Relaxed structures: Ta3NbC4

In Ta3NbC4, every Nb atom was replaced by V or W. Each began in the structure of Ta3NbC4, and the atoms and the lattice relaxed within its symmetry.

Ta3NbC4 (Pmmm), relaxed in r2SCAN (VASP):
{"group": "Pmmm", "cell": {"a": 3.162, "b": 4.474, "c": 6.322}, "sites": [["C", "1e", 0, 0.5, 0], ["C", "1g", 0, 0.5, 0.5], ["C", "2s", 0.5, 0, 0.2537], ["Nb", "1a", 0, 0, 0], ["Ta", "1c", 0, 0, 0.5], ["Ta", "2t", 0.5, 0.5, 0.2469]]}

Ta3NbC4 (Pmmm), relaxed in vdW-DF-cx (VASP):
{"group": "Pmmm", "cell": {"a": 3.156, "b": 4.465, "c": 6.31}, "sites": [["C", "1e", 0, 0.5, 0], ["C", "1g", 0, 0.5, 0.5], ["C", "2s", 0.5, 0, 0.2545], ["Nb", "1a", 0, 0, 0], ["Ta", "1c", 0, 0, 0.5], ["Ta", "2t", 0.5, 0.5, 0.2476]]}

Ta3NbC4 (Pmmm), relaxed in LDA (SIESTA):
{"group": "Pmmm", "cell": {"a": 3.129, "b": 4.423, "c": 6.257}, "sites": [["C", "1e", 0, 0.5, 0], ["C", "1g", 0, 0.5, 0.5], ["C", "2s", 0.5, 0, 0.2534], ["Nb", "1a", 0, 0, 0], ["Ta", "1c", 0, 0, 0.5], ["Ta", "2t", 0.5, 0.5, 0.2483]]}

Ta3VC4 (Pmmm), relaxed in PBEsol (Quantum ESPRESSO):
{"group": "Pmmm", "cell": {"a": 3.097, "b": 4.382, "c": 6.178}, "sites": [["C", "1e", 0, 0.5, 0], ["C", "1g", 0, 0.5, 0.5], ["C", "2s", 0.5, 0, 0.2424], ["Ta", "1c", 0, 0, 0.5], ["Ta", "2t", 0.5, 0.5, 0.2435], ["V", "1a", 0, 0, 0]]}

Ta3VC4 (Pmmm), relaxed in vdW-DF-cx (VASP):
{"group": "Pmmm", "cell": {"a": 3.109, "b": 4.399, "c": 6.202}, "sites": [["C", "1e", 0, 0.5, 0], ["C", "1g", 0, 0.5, 0.5], ["C", "2s", 0.5, 0, 0.2429], ["Ta", "1c", 0, 0, 0.5], ["Ta", "2t", 0.5, 0.5, 0.2432], ["V", "1a", 0, 0, 0]]}

Ta3VC4 (Pmmm), relaxed in LDA (SIESTA):
{"group": "Pmmm", "cell": {"a": 3.084, "b": 4.363, "c": 6.15}, "sites": [["C", "1e", 0, 0.5, 0], ["C", "1g", 0, 0.5, 0.5], ["C", "2s", 0.5, 0, 0.2426], ["Ta", "1c", 0, 0, 0.5], ["Ta", "2t", 0.5, 0.5, 0.2439], ["V", "1a", 0, 0, 0]]}

Ta3WC4 (Pmmm), unstable to distortion according to a learned potential, relaxed in r2SCAN (VASP):
{"group": "Pmmm", "cell": {"a": 3.137, "b": 4.447, "c": 6.283}, "sites": [["C", "1e", 0, 0.5, 0], ["C", "1g", 0, 0.5, 0.5], ["C", "2s", 0.5, 0, 0.2486], ["Ta", "1c", 0, 0, 0.5], ["Ta", "2t", 0.5, 0.5, 0.2481], ["W", "1a", 0, 0, 0]]}

Ta3WC4 (Pmmm), unstable to distortion according to a learned potential, relaxed in PBEsol (Quantum ESPRESSO):
{"group": "Pmmm", "cell": {"a": 3.117, "b": 4.419, "c": 6.243}, "sites": [["C", "1e", 0, 0.5, 0], ["C", "1g", 0, 0.5, 0.5], ["C", "2s", 0.5, 0, 0.2481], ["Ta", "1c", 0, 0, 0.5], ["Ta", "2t", 0.5, 0.5, 0.2489], ["W", "1a", 0, 0, 0]]}

Ta3WC4 (Pmmm), unstable to distortion according to a learned potential, relaxed in vdW-DF-cx (VASP):
{"group": "Pmmm", "cell": {"a": 3.128, "b": 4.434, "c": 6.266}, "sites": [["C", "1e", 0, 0.5, 0], ["C", "1g", 0, 0.5, 0.5], ["C", "2s", 0.5, 0, 0.2484], ["Ta", "1c", 0, 0, 0.5], ["Ta", "2t", 0.5, 0.5, 0.2486], ["W", "1a", 0, 0, 0]]}

Ta3WC4 (Pmmm), unstable to distortion according to a learned potential, relaxed in LDA (SIESTA):
{"group": "Pmmm", "cell": {"a": 3.105, "b": 4.4, "c": 6.215}, "sites": [["C", "1e", 0, 0.5, 0], ["C", "1g", 0, 0.5, 0.5], ["C", "2s", 0.5, 0, 0.2483], ["Ta", "1c", 0, 0, 0.5], ["Ta", "2t", 0.5, 0.5, 0.2492], ["W", "1a", 0, 0, 0]]}

Ta3VC4 (Pmmm), held on the lattice of Ta3NbC4, relaxed in r2SCAN (VASP):
{"group": "Pmmm", "cell": {"a": 3.162, "b": 4.474, "c": 6.322}, "sites": [["C", "1e", 0, 0.5, 0], ["C", "1g", 0, 0.5, 0.5], ["C", "2s", 0.5, 0, 0.2461], ["Ta", "1c", 0, 0, 0.5], ["Ta", "2t", 0.5, 0.5, 0.2406], ["V", "1a", 0, 0, 0]]}

Ta3VC4 (Pmmm), held on the lattice of Ta3NbC4, relaxed in PBEsol (Quantum ESPRESSO):
{"group": "Pmmm", "cell": {"a": 3.141, "b": 4.442, "c": 6.281}, "sites": [["C", "1e", 0, 0.5, 0], ["C", "1g", 0, 0.5, 0.5], ["C", "2s", 0.5, 0, 0.2441], ["Ta", "1c", 0, 0, 0.5], ["Ta", "2t", 0.5, 0.5, 0.2425], ["V", "1a", 0, 0, 0]]}

Ta3VC4 (Pmmm), held on the lattice of Ta3NbC4, relaxed in vdW-DF-cx (VASP):
{"group": "Pmmm", "cell": {"a": 3.156, "b": 4.465, "c": 6.31}, "sites": [["C", "1e", 0, 0.5, 0], ["C", "1g", 0, 0.5, 0.5], ["C", "2s", 0.5, 0, 0.2446], ["Ta", "1c", 0, 0, 0.5], ["Ta", "2t", 0.5, 0.5, 0.2422], ["V", "1a", 0, 0, 0]]}

Ta3VC4 (Pmmm), held on the lattice of Ta3NbC4, relaxed in LDA (SIESTA):
{"group": "Pmmm", "cell": {"a": 3.128, "b": 4.423, "c": 6.258}, "sites": [["C", "1e", 0, 0.5, 0], ["C", "1g", 0, 0.5, 0.5], ["C", "2s", 0.5, 0, 0.2442], ["Ta", "1c", 0, 0, 0.5], ["Ta", "2t", 0.5, 0.5, 0.243], ["V", "1a", 0, 0, 0]]}
